Relaxed structures: In4N2PAs

In In4N2PAs, a fraction x of the In atoms was replaced by Al. Every composition used one cell of 8 atoms with 4 of these sites, and the atoms and the lattice relaxed.

In4N2PAs (I-4), relaxed in SCAN+rVV10 (VASP):
{"group": "I-4", "cell": {"a": 5.503, "c": 10.728}, "sites": [["As", "2a", 0, 0, 0], ["In", "8g", 0.1905, 0.7539, 0.6269], ["N", "2b", 0, 0, 0.5], ["N", "2d", 0, 0.5, 0.75], ["P", "2c", 0, 0.5, 0.25]]}

In4N2PAs (I-4), relaxed in r2SCAN+D3(BJ)-ATM+SOC (our DFT code):
{"group": "I-4", "cell": {"a": 5.51, "c": 10.721}, "sites": [["As", "2a", 0, 0, 0], ["In", "8g", 0.19, 0.7544, 0.6269], ["N", "2b", 0, 0, 0.5], ["N", "2d", 0, 0.5, 0.75], ["P", "2c", 0, 0.5, 0.25]]}

In4N2PAs (I-4), relaxed in r2SCANh (our DFT code):
{"group": "I-4", "cell": {"a": 5.505, "c": 10.73}, "sites": [["As", "2a", 0, 0, 0], ["In", "8g", 0.1902, 0.7543, 0.6269], ["N", "2b", 0, 0, 0.5], ["N", "2d", 0, 0.5, 0.75], ["P", "2c", 0, 0.5, 0.25]]}

In4N2PAs (I-4), relaxed in LDA (CP2K):
{"group": "I-4", "cell": {"a": 5.481, "c": 10.655}, "sites": [["As", "2a", 0, 0, 0], ["In", "8g", 0.1904, 0.7545, 0.627], ["N", "2b", 0, 0, 0.5], ["N", "2d", 0, 0.5, 0.75], ["P", "2c", 0, 0.5, 0.25]]}

AlIn3N2PAs (P1), relaxed in r2SCAN (our DFT code):
8
Lattice="-2.5616 2.731 5.1843 2.7577 -2.7119 5.2758 2.5695 2.7199 -5.1744" pbc="T T T"
In 1.333 1.697 -1.29
In 3.704 1.446 1.422
P 0.146 2.627 2.689
N 2.593 0.088 2.773
Al 1.382 0.981 3.925
N 0.217 0.091 5.119
As 2.666 2.632 5.212
In -0.881 1.404 6.523

AlIn3N2PAs (P1), relaxed in PBEsol (our DFT code):
8
Lattice="-2.562 2.7259 5.1566 2.7499 -2.706 5.2431 2.5707 2.7147 -5.1463" pbc="T T T"
In 1.333 1.696 -1.283
In 3.698 1.447 1.416
N 2.595 0.084 2.749
P 0.144 2.627 2.678
Al 1.376 0.972 3.899
N 0.207 0.087 5.095
As 2.657 2.631 5.175
In -0.883 1.403 6.484

AlIn3N2PAs (P1), relaxed in r2SCANh (our DFT code):
8
Lattice="-2.555 2.7239 5.1686 2.7506 -2.7052 5.26 2.5627 2.7129 -5.1589" pbc="T T T"
In 1.329 1.694 -1.286
In 3.694 1.442 1.417
P 0.144 2.622 2.68
N 2.589 0.086 2.763
Al 1.379 0.976 3.914
N 0.214 0.089 5.106
As 2.66 2.626 5.197
In -0.878 1.401 6.503

AlIn3N2PAs (P1), relaxed in LDA (CP2K):
8
Lattice="-2.5446 2.7065 5.1371 2.7293 -2.6866 5.2223 2.5532 2.6953 -5.1269" pbc="T T T"
In 1.324 1.679 -1.279
In 3.677 1.438 1.409
N 2.573 0.088 2.741
P 0.146 2.607 2.67
Al 1.366 0.965 3.885
N 0.207 0.09 5.072
As 2.634 2.61 5.153
In -0.882 1.393 6.46

Al2In2N2PAs (P1), relaxed in r2SCAN (our DFT code):
8
Lattice="-2.7295 2.5319 5.0471 2.5449 -2.7481 5.0634 2.7214 2.74 -5.1588" pbc="T T T"
Al 1.325 1.715 -1.333
N 2.414 2.678 -0.096
As 0.19 0.022 -0.004
In 3.587 1.264 1.17
N 2.637 -0.272 2.488
P -0.025 2.765 2.468
In 1.179 0.903 3.715
Al -1.067 1.128 6.344

Al2In2N2PAs (P1), relaxed in PBEsol (our DFT code):
8
Lattice="-2.7192 2.5312 5.0304 2.5448 -2.7384 5.0473 2.7128 2.7319 -5.1371" pbc="T T T"
Al 1.323 1.719 -1.326
N 2.419 2.672 -0.09
As 0.188 0.019 -0.005
In 3.579 1.263 1.169
N 2.632 -0.258 2.483
P -0.026 2.758 2.462
In 1.178 0.903 3.703
Al -1.052 1.128 6.329

Al2In2N2PAs (P1), relaxed in SCAN+rVV10 (VASP):
8
Lattice="-2.7136 2.5227 5.0327 2.5365 -2.7359 5.0514 2.708 2.7302 -5.1429" pbc="T T T"
Al 1.319 1.71 -1.329
N 2.404 2.665 -0.094
As 0.193 0.018 -0.005
In 3.579 1.257 1.17
N 2.624 -0.269 2.485
P -0.025 2.758 2.458
In 1.172 0.913 3.708
Al -1.055 1.122 6.329

Al2In2N2PAs (P1), relaxed in r2SCAN+D3(BJ)-ATM+SOC (our DFT code):
8
Lattice="-2.7205 2.5243 5.0303 2.5373 -2.7392 5.0467 2.7126 2.7312 -5.1413" pbc="T T T"
Al 1.322 1.709 -1.329
N 2.407 2.669 -0.096
As 0.189 0.023 -0.004
In 3.574 1.26 1.166
N 2.629 -0.269 2.48
P -0.024 2.756 2.46
In 1.176 0.9 3.703
Al -1.064 1.125 6.323

Al2In2N2PAs (P1), relaxed in r2SCANh (our DFT code):
8
Lattice="-2.7224 2.526 5.0346 2.5388 -2.7404 5.0505 2.7149 2.7328 -5.1453" pbc="T T T"
Al 1.321 1.712 -1.329
N 2.412 2.67 -0.096
As 0.187 0.022 -0.004
In 3.578 1.261 1.168
N 2.629 -0.266 2.482
P -0.025 2.756 2.462
In 1.177 0.901 3.706
Al -1.063 1.125 6.328

Al2In2N2PAs (P1), relaxed in HSE06 (our DFT code):
8
Lattice="-2.7252 2.5284 5.0306 2.542 -2.7438 5.0472 2.719 2.7374 -5.1415" pbc="T T T"
Al 1.323 1.718 -1.329
N 2.421 2.672 -0.096
As 0.187 0.021 -0.005
In 3.58 1.263 1.167
N 2.631 -0.261 2.48
P -0.025 2.759 2.46
In 1.177 0.899 3.703
Al -1.06 1.124 6.325

Al2In2N2PAs (P1), relaxed in LDA (CP2K):
8
Lattice="-2.6971 2.5128 5.0063 2.5252 -2.7175 5.0231 2.6902 2.7105 -5.112" pbc="T T T"
Al 1.311 1.705 -1.318
N 2.393 2.65 -0.089
As 0.193 0.018 -0.004
In 3.554 1.253 1.164
P -0.026 2.742 2.45
N 2.61 -0.264 2.472
In 1.169 0.901 3.684
Al -1.044 1.12 6.297

Al3InN2PAs (P1), relaxed in r2SCAN (our DFT code):
8
Lattice="-2.7074 2.522 5.0032 2.4915 -2.5349 4.8989 2.7028 2.5303 -5.0098" pbc="T T T"
Al 1.346 1.621 -1.289
As 0.066 0.106 0.066
N 2.458 2.439 0.057
Al 3.486 1.251 1.171
N 2.681 -0.086 2.307
P -0.119 2.628 2.408
In 1.193 0.909 3.665
Al -1.056 1.206 6.233

Al3InN2PAs (P1), relaxed in PBEsol (our DFT code):
8
Lattice="-2.7013 2.5246 4.976 2.4956 -2.5378 4.8777 2.6962 2.5327 -4.9828" pbc="T T T"
Al 1.346 1.631 -1.284
As 0.067 0.104 0.07
N 2.46 2.443 0.056
Al 3.479 1.251 1.168
N 2.678 -0.084 2.302
P -0.117 2.628 2.392
In 1.195 0.907 3.648
Al -1.043 1.204 6.205

Al3InN2PAs (P1), relaxed in r2SCANh (our DFT code):
8
Lattice="-2.7003 2.5175 4.9902 2.487 -2.5301 4.8871 2.6961 2.5259 -4.9967" pbc="T T T"
Al 1.343 1.619 -1.285
As 0.066 0.104 0.065
N 2.456 2.437 0.055
Al 3.477 1.248 1.169
N 2.673 -0.084 2.304
P -0.118 2.622 2.402
In 1.192 0.908 3.657
Al -1.05 1.204 6.217

Al3InN2PAs (P1), relaxed in HSE06 (our DFT code):
8
Lattice="-2.7024 2.5229 4.982 2.4908 -2.536 4.8803 2.6979 2.5316 -4.9887" pbc="T T T"
Al 1.345 1.627 -1.284
As 0.067 0.104 0.067
N 2.461 2.443 0.053
Al 3.477 1.25 1.168
N 2.673 -0.083 2.304
P -0.118 2.627 2.397
In 1.193 0.908 3.651
Al -1.047 1.204 6.208

Al3InN2PAs (P1), relaxed in LDA (CP2K):
8
Lattice="-2.6782 2.5031 4.9501 2.4748 -2.5156 4.8522 2.6732 2.5107 -4.9565" pbc="T T T"
Al 1.335 1.616 -1.276
As 0.069 0.107 0.071
N 2.437 2.42 0.058
Al 3.451 1.24 1.162
N 2.658 -0.086 2.288
P -0.118 2.607 2.379
In 1.186 0.902 3.628
Al -1.037 1.194 6.172

Al4N2PAs (I-4), relaxed in SCAN+rVV10 (VASP):
{"group": "I-4", "cell": {"a": 4.979, "c": 9.621}, "sites": [["Al", "8g", 0.1745, 0.7544, 0.627], ["As", "2a", 0, 0, 0], ["N", "2b", 0, 0, 0.5], ["N", "2d", 0, 0.5, 0.75], ["P", "2c", 0, 0.5, 0.25]]}

Al4N2PAs (I-4), relaxed in r2SCAN+D3(BJ)-ATM+SOC (our DFT code):
{"group": "I-4", "cell": {"a": 4.978, "c": 9.621}, "sites": [["Al", "8g", 0.1748, 0.7543, 0.6269], ["As", "2a", 0, 0, 0], ["N", "2b", 0, 0, 0.5], ["N", "2d", 0, 0.5, 0.75], ["P", "2c", 0, 0.5, 0.25]]}

Al4N2PAs (I-4), relaxed in r2SCANh (our DFT code):
{"group": "I-4", "cell": {"a": 4.984, "c": 9.631}, "sites": [["Al", "8g", 0.1748, 0.7542, 0.6269], ["As", "2a", 0, 0, 0], ["N", "2b", 0, 0, 0.5], ["N", "2d", 0, 0.5, 0.75], ["P", "2c", 0, 0.5, 0.25]]}

Al4N2PAs (I-4), relaxed in HSE06 (our DFT code):
{"group": "I-4", "cell": {"a": 4.993, "c": 9.614}, "sites": [["Al", "8g", 0.1737, 0.7544, 0.627], ["As", "2a", 0, 0, 0], ["N", "2b", 0, 0, 0.5], ["N", "2d", 0, 0.5, 0.75], ["P", "2c", 0, 0.5, 0.25]]}

Al4N2PAs (I-4), relaxed in LDA (CP2K):
{"group": "I-4", "cell": {"a": 4.952, "c": 9.551}, "sites": [["Al", "8g", 0.1736, 0.7546, 0.627], ["As", "2a", 0, 0, 0], ["N", "2b", 0, 0, 0.5], ["N", "2d", 0, 0.5, 0.75], ["P", "2c", 0, 0.5, 0.25]]}
